Relaxed structures: Fe2Co3PtNi2

The amount of Mn in Fe2Co3PtNi2 was varied, by putting it in place of one Fe atom (next to 4 Co, 4 Ni and 4 Pt) in cells of 32 and 16 atoms. In each cell the atoms and the lattice relaxed.

Fe2Co3PtNi2 (Pmmm), spin-polarized, relaxed in PBEsol:
{"group": "Pmmm", "cell": {"a": 3.584, "b": 3.598, "c": 6.993}, "sites": [["Co", "1f", 0.5, 0.5, 0], ["Co", "2s", 0.5, 0, 0.2361], ["Fe", "1a", 0, 0, 0], ["Fe", "1c", 0, 0, 0.5], ["Ni", "2r", 0, 0.5, 0.241], ["Pt", "1h", 0.5, 0.5, 0.5]]}

Mn substituting for Fe (next to 4 Co, 4 Ni and 4 Pt) in Fe2Co3PtNi2 (Pmmm), 12.5% Mn, spin-polarized, relaxed in PBEsol:
{"group": "Fmmm", "cell": {"a": 7.188, "b": 14.023, "c": 14.349}, "sites": [["Co", "16j", 0.25, 0.25, 0.1251], ["Co", "16m", 0, 0.1322, 0.1251], ["Co", "16m", 0, 0.1327, 0.3739], ["Fe", "4a", 0, 0, 0], ["Fe", "8c", 0, 0.25, 0.25], ["Fe", "8h", 0, 0.2491, 0.5], ["Fe", "8i", 0, 0, 0.2504], ["Mn", "4b", 0, 0, 0.5], ["Ni", "16k", 0.25, 0.1296, 0.25], ["Ni", "16o", 0.2482, 0.13, 0], ["Pt", "16n", 0.2492, 0, 0.1254]]}

Mn substituting for Fe (next to 4 Co, 4 Ni and 4 Pt) in Fe2Co3PtNi2 (Pmmm), 25% Mn, spin-polarized, relaxed in PBEsol:
{"group": "Fmmm", "cell": {"a": 7.175, "b": 7.194, "c": 14.028}, "sites": [["Co", "8f", 0.25, 0.25, 0.25], ["Co", "16n", 0.2472, 0, 0.367], ["Fe", "4b", 0, 0, 0.5], ["Fe", "8i", 0, 0, 0.2493], ["Mn", "4a", 0, 0, 0], ["Ni", "16m", 0, 0.2492, 0.3698], ["Pt", "8e", 0.25, 0.25, 0]]}
